Pb3Sn2Se2S3 (C2/m)

This crystal was built from Pb3Sn2S5 (C2/m; itself made from PbS by substitution) by replacing 40% of the S by Se in an ordered pattern.

How was it computed?
VASP relaxed the cell in r2SCAN, with PBE PAW potentials (S, Se, Sn_d, Pb_d), a 450 eV cutoff, Gaussian smearing of 0.02 eV. That geometry also served for the hybrid HSE06 (VASP). A copy was also relaxed with PBEsol (VASP).

Computing times, on virtual CPUs of a shared Intel Xeon server
Method | k-points | One run
r2SCAN (VASP) | 6×6×6 | 5 min on 4 CPUs
PBEsol (VASP) | 6×6×6 | 4.2 min on 2 CPUs
LAK (VASP) | 6×6×6 | 13 min on 2 CPUs
HSE06 (VASP) | 3×3×3 | 85 s on 12 CPUs
One run is the wall time to compute the 10-atom cell from scratch, at fixed geometry with those k-points, plus any analysis of its bands, orbitals and charges, which differs between methods.

Spin-orbit coupling is left out of the properties listed below, though the crystal holds Pb. The formation energy's elemental references include the S8 molecule.

Where are the atoms?
The crystal is monoclinic (C2/m). Its primitive cell in fractional coordinates:
a, b, c = 4.237, 7.338, 9.498 Å; α, β, γ = 75.11°, 102.89°, 106.78°
S 0.3922 0.1952 0.5891
S 0.6078 0.8048 0.4109
S 0 0 0
Se 0.7945 0.3895 0.1996
Se 0.2055 0.6105 0.8004
Sn 0.8 0.9077 0.6922
Sn 0.2 0.0923 0.3078
Pb 0.4074 0.7126 0.1022
Pb 0.5926 0.2874 0.8978
Pb 0 0.5 0.5

What is known of its stability?
At 0 K, the machine-learned potential PET-OMat-S finds it unstable, with imaginary vibration at the zone centre (down to 49i cm⁻¹). Its r2SCAN energy of mixing from Pb3Sn2S5 and Pb3Sn2Se5 in the C2/m structure is +6 meV/atom.

What does the calculation predict?
Property | r2SCAN | HSE06 | PBEsol
Band gap (eV) | 0.21 | 0.41 | 0.00
Formation energy (eV/atom) | −0.557 | n/a | −0.500
Volume per atom (Å³) | 26.97 | n/a | 25.94

The r2SCAN gap is so narrow that the bands may be crossed or inverted.